Trigonal SnSiP2 from first principles

SnSiP2 was built from MgGeN2 (P3m1; itself made from AlN by substitution) by replacing Ge by Si, then replacing N by P, then replacing Mg by Sn.

How was it computed?
We optimised the atoms and lattice with plane-wave PBE in VASP, keeping the symmetry. We then ran the hybrid HSE06 (VASP) on the result. For comparison we relaxed it with the machine-learned potential PET-OMat-S.

Computing times, on virtual CPUs of a shared server
Method | k-points | One run
PBE (VASP) | 12×12×6 | 78 s on 1 CPU
r2SCAN (VASP) | 12×12×6 | 3.5 min on 2 CPUs
HSE06 (VASP) | 7×7×4 | 2.8 min on 16 CPUs
PET-OMat-S | n/a | under 1 s on 1 CPU
One run is the wall time to compute the 4-atom cell from scratch, at fixed geometry with those k-points, plus any analysis of its bands, orbitals and charges, which differs between methods.

The cell's proportions changed by 49% as it relaxed. The HSE06 k-mesh misses a band edge, which was reached by a step of 0.12 eV along the PBE bands. The formation energy's elemental references include orthorhombic P.

What does the calculation predict?
Property | Method and value
Band gap (eV) | PBE gives 0.71, HSE06 gives 1.35
Formation energy (eV/atom) | PBE gives −0.040, PET-OMat-S gives −0.034
Volume per atom (Å³) | PBE gives 28.16, PET-OMat-S gives 28.10
Harmonic-mean electron mass (m_e) | PBE gives 0.375
Harmonic-mean hole mass (m_e) | PBE gives 0.41
Highest TO phonon at Γ (cm⁻¹) | PBE gives 502, PET-OMat-S gives 491

In PBE the gap is indirect; the valence edge is mainly P p; the conduction edge is mainly P p and Si s.

What is known of its stability?
At 0 K, PBE finds almost no stiffness against one strain, though PBE in the program GPAW finds no imaginary vibration at the zone centre.

Where are the atoms?
The crystal is trigonal (P3m1). Its primitive cell in POSCAR format:
SnSiP2
1.0
3.712 0 0
-1.856 3.2147 0
0 0 9.4387
P Sn Si
2 1 1
Direct
0 0 0.9579
0.6667 0.3333 0.2966
0 0 0.4473
0.6667 0.3333 0.0582

Si has 4 P at 2.25 to 2.34 Å; Sn has 3 P at 2.57 Å.